Relaxed structures: Mn2NiGe

One point defect at a time was put into Mn2NiGe: Mn-on-Ni antisite; Mn-on-Ge antisite; H interstitial. The perfect cell has 32 atoms. Its lattice was held, and the atoms relaxed.

Mn2NiGe (P4/mmm), spin-polarized, relaxed in r2SCAN:
{"group": "P4/mmm", "cell": {"a": 3.792, "c": 3.699}, "sites": [["Ge", "1c", 0.5, 0.5, 0], ["Mn", "2e", 0, 0.5, 0.5], ["Ni", "1a", 0, 0, 0]]}

Mn2NiGe (P4/mmm), spin-polarized, relaxed in PBEsol:
{"group": "P4/mmm", "cell": {"a": 3.595, "c": 3.617}, "sites": [["Ge", "1c", 0.5, 0.5, 0], ["Mn", "2e", 0, 0.5, 0.5], ["Ni", "1a", 0, 0, 0]]}

Mn2NiGe (P4/mmm), spin-polarized, relaxed in r2SCAN+rVV10:
{"group": "P4/mmm", "cell": {"a": 3.772, "c": 3.683}, "sites": [["Ge", "1c", 0.5, 0.5, 0], ["Mn", "2e", 0, 0.5, 0.5], ["Ni", "1a", 0, 0, 0]]}

A neutral Mn-on-Ni antisite in Mn2NiGe (P4/mmm), 32-atom cell, spin-polarized, relaxed in r2SCAN:
{"group": "I4/mmm", "cell": {"a": 10.724, "c": 7.398}, "sites": [["Ge", "8i", 0, 0.2479, 0], ["Ge", "8j", 0, 0.2545, 0.5], ["Mn", "2a", 0, 0, 0], ["Mn", "16k", 0.1244, 0.3756, 0.25], ["Mn", "16m", 0.1263, 0.1263, 0.2582], ["Ni", "2b", 0, 0, 0.5], ["Ni", "4c", 0, 0.5, 0], ["Ni", "8h", 0.2453, 0.2453, 0]]}

A neutral Mn-on-Ni antisite in Mn2NiGe (P4/mmm), 32-atom cell, spin-polarized, relaxed in PBEsol:
{"group": "I4/mmm", "cell": {"a": 10.168, "c": 7.234}, "sites": [["Ge", "8i", 0, 0.2499, 0], ["Ge", "8j", 0, 0.2493, 0.5], ["Mn", "2a", 0, 0, 0], ["Mn", "16k", 0.1251, 0.3749, 0.25], ["Mn", "16m", 0.1244, 0.1244, 0.2481], ["Ni", "2b", 0, 0, 0.5], ["Ni", "4c", 0, 0.5, 0], ["Ni", "8h", 0.2499, 0.2499, 0.5]]}

A neutral Mn-on-Ni antisite in Mn2NiGe (P4/mmm), 32-atom cell, spin-polarized, relaxed in r2SCAN+rVV10:
{"group": "I4/mmm", "cell": {"a": 10.668, "c": 7.365}, "sites": [["Ge", "8i", 0, 0.2482, 0], ["Ge", "8j", 0, 0.2541, 0.5], ["Mn", "2a", 0, 0, 0], ["Mn", "16k", 0.1245, 0.3755, 0.25], ["Mn", "16m", 0.1261, 0.1261, 0.2575], ["Ni", "2b", 0, 0, 0.5], ["Ni", "4c", 0, 0.5, 0], ["Ni", "8h", 0.2457, 0.2457, 0]]}

A neutral Mn-on-Ge antisite in Mn2NiGe (P4/mmm), 32-atom cell, spin-polarized, relaxed in r2SCAN:
{"group": "I4/mmm", "cell": {"a": 10.724, "c": 7.398}, "sites": [["Ge", "2b", 0, 0, 0.5], ["Ge", "4c", 0, 0.5, 0], ["Ge", "8h", 0.2439, 0.2439, 0], ["Mn", "2a", 0, 0, 0], ["Mn", "16k", 0.1245, 0.3755, 0.25], ["Mn", "16m", 0.1255, 0.1255, 0.2595], ["Ni", "8i", 0, 0.2479, 0], ["Ni", "8j", 0, 0.2538, 0.5]]}

A neutral Mn-on-Ge antisite in Mn2NiGe (P4/mmm), 32-atom cell, spin-polarized, relaxed in PBEsol (doubtful):
{"group": "I4/mmm", "cell": {"a": 10.168, "c": 7.234}, "sites": [["Ge", "2b", 0, 0, 0.5], ["Ge", "4c", 0, 0.5, 0], ["Ge", "8h", 0.2486, 0.2486, 0.5], ["Mn", "2a", 0, 0, 0], ["Mn", "16k", 0.1257, 0.3743, 0.25], ["Mn", "16m", 0.1231, 0.1231, 0.2442], ["Ni", "8i", 0, 0.2463, 0], ["Ni", "8j", 0, 0.2481, 0.5]]}

A neutral Mn-on-Ge antisite in Mn2NiGe (P4/mmm), 32-atom cell, spin-polarized, relaxed in r2SCAN+rVV10:
{"group": "I4/mmm", "cell": {"a": 10.668, "c": 7.365}, "sites": [["Ge", "2b", 0, 0, 0.5], ["Ge", "4c", 0, 0.5, 0], ["Ge", "8h", 0.2444, 0.2444, 0], ["Mn", "2a", 0, 0, 0], ["Mn", "16k", 0.1244, 0.3756, 0.25], ["Mn", "16m", 0.1254, 0.1254, 0.2587], ["Ni", "8i", 0, 0.2481, 0], ["Ni", "8j", 0, 0.2533, 0.5]]}

A neutral H interstitial in Mn2NiGe (P4/mmm), 32-atom cell, spin-polarized, relaxed in r2SCAN:
{"group": "I4/mmm", "cell": {"a": 10.724, "c": 7.398}, "sites": [["Ge", "16n", 0, 0.251, 0.2503], ["H", "2b", 0, 0, 0.5], ["Mn", "8h", 0.125, 0.125, 0], ["Mn", "8h", 0.1282, 0.1282, 0.5], ["Mn", "16l", 0.1243, 0.3752, 0], ["Ni", "4d", 0, 0.5, 0.25], ["Ni", "4e", 0, 0, 0.2527], ["Ni", "8f", 0.25, 0.25, 0.25]]}

A neutral H interstitial in Mn2NiGe (P4/mmm), 32-atom cell, spin-polarized, relaxed in PBEsol:
{"group": "I4/mmm", "cell": {"a": 10.168, "c": 7.234}, "sites": [["Ge", "16n", 0, 0.251, 0.2495], ["H", "2b", 0, 0, 0.5], ["Mn", "8h", 0.1253, 0.1253, 0], ["Mn", "8h", 0.1274, 0.1274, 0.5], ["Mn", "16l", 0.1247, 0.3752, 0], ["Ni", "4d", 0, 0.5, 0.25], ["Ni", "4e", 0, 0, 0.2456], ["Ni", "8f", 0.25, 0.25, 0.25]]}

A neutral H interstitial in Mn2NiGe (P4/mmm), 32-atom cell, spin-polarized, relaxed in r2SCAN+rVV10:
{"group": "I4/mmm", "cell": {"a": 10.668, "c": 7.365}, "sites": [["Ge", "16n", 0, 0.2508, 0.2505], ["H", "2b", 0, 0, 0.5], ["Mn", "8h", 0.125, 0.125, 0], ["Mn", "8h", 0.1278, 0.1278, 0.5], ["Mn", "16l", 0.1244, 0.3751, 0], ["Ni", "4d", 0, 0.5, 0.25], ["Ni", "4e", 0, 0, 0.2511], ["Ni", "8f", 0.25, 0.25, 0.25]]}
